Relaxed structures: Sn2SiGeO8

One point defect at a time was put into Sn2SiGeO8: O vacancy (next to 1 Ge, 1 Si and 1 Sn); O vacancy (next to 1 Ge and 2 Sn); Sn vacancy. The perfect cell has 24 atoms. Its lattice was held, and the atoms relaxed.

A neutral O vacancy (next to 1 Ge, 1 Si and 1 Sn) in Sn2SiGeO8 (Immm), 24-atom cell, relaxed in PBE (VASP):
23
Lattice="0 0 -6.0676 0 6.4333 0 6.5663 0 0" pbc="T T T"
O 3.297 1.325 -5.983
Ge 3.3 3.217 -6.022
O 3.297 5.108 -5.983
O 5.698 0 -4.721
Sn 6.543 3.217 -4.577
Sn 2.563 0 -4.467
O 2.101 3.217 -4.45
O 4.478 3.217 -4.448
Ge 0.029 0 -3.094
O 0.05 1.859 -3.053
O 0.05 4.575 -3.053
O 3.327 1.389 -3.012
Si 3.314 3.217 -2.996
O 3.327 5.044 -3.012
O 2.146 3.217 -1.574
O 4.512 3.217 -1.553
Sn 3.287 0 -1.485
O 5.369 0 -1.527
Sn 0.059 3.217 -1.53
O 1.161 0 -1.398
Si 6.423 0 -0.188
O 0.078 1.815 -0.025
O 0.078 4.618 -0.025

A neutral O vacancy (next to 1 Ge and 2 Sn) in Sn2SiGeO8 (Immm), 24-atom cell, relaxed in PBE (VASP):
23
Lattice="0 0 -6.0676 0 6.4333 0 6.5663 0 0" pbc="T T T"
O 1.181 0.048 -4.637
O 5.385 0.048 -4.637
Sn 0 3.155 -4.486
O 2.114 3.204 -4.452
O 4.452 3.204 -4.452
Sn 3.283 6.429 -4.546
Ge 0 0.03 -3.034
O 3.283 1.372 -3.034
Si 3.283 3.21 -3.034
O 0 4.644 -3.034
O 3.283 5.049 -3.034
Sn 0 3.155 -1.581
O 2.114 3.204 -1.615
O 4.452 3.204 -1.615
Sn 3.283 6.429 -1.521
O 1.181 0.048 -1.43
O 5.385 0.048 -1.43
O 3.283 1.351 0
O 0 1.822 0
Ge 3.283 3.205 0
O 0 4.567 0
O 3.283 5.068 0
Si 0 6.413 0

A neutral Sn vacancy in Sn2SiGeO8 (Immm), 24-atom cell, spin-polarized, relaxed in PBE (VASP):
23
Lattice="0 0 -6.0676 0 6.4333 0 6.5663 0 0" pbc="T T T"
O 0 1.735 -5.957
O 0 4.698 -5.957
O 1.188 0 -4.66
O 5.378 0 -4.66
Sn 3.283 0 -4.581
Sn 0 3.217 -4.481
O 2.111 3.217 -4.496
O 4.455 3.217 -4.496
O 3.283 1.37 -3.074
Si 3.283 3.217 -3.114
O 3.283 5.063 -3.074
O 0 1.802 -3.01
O 0 4.631 -3.01
Ge 0 0 -2.948
O 2.213 3.217 -1.663
O 4.354 3.217 -1.663
Sn 3.283 0 -1.548
O 1.187 0 -1.39
O 5.379 0 -1.39
Si 0 0 -0.002
O 3.283 1.361 -0.026
Ge 3.283 3.217 -0.003
O 3.283 5.072 -0.026
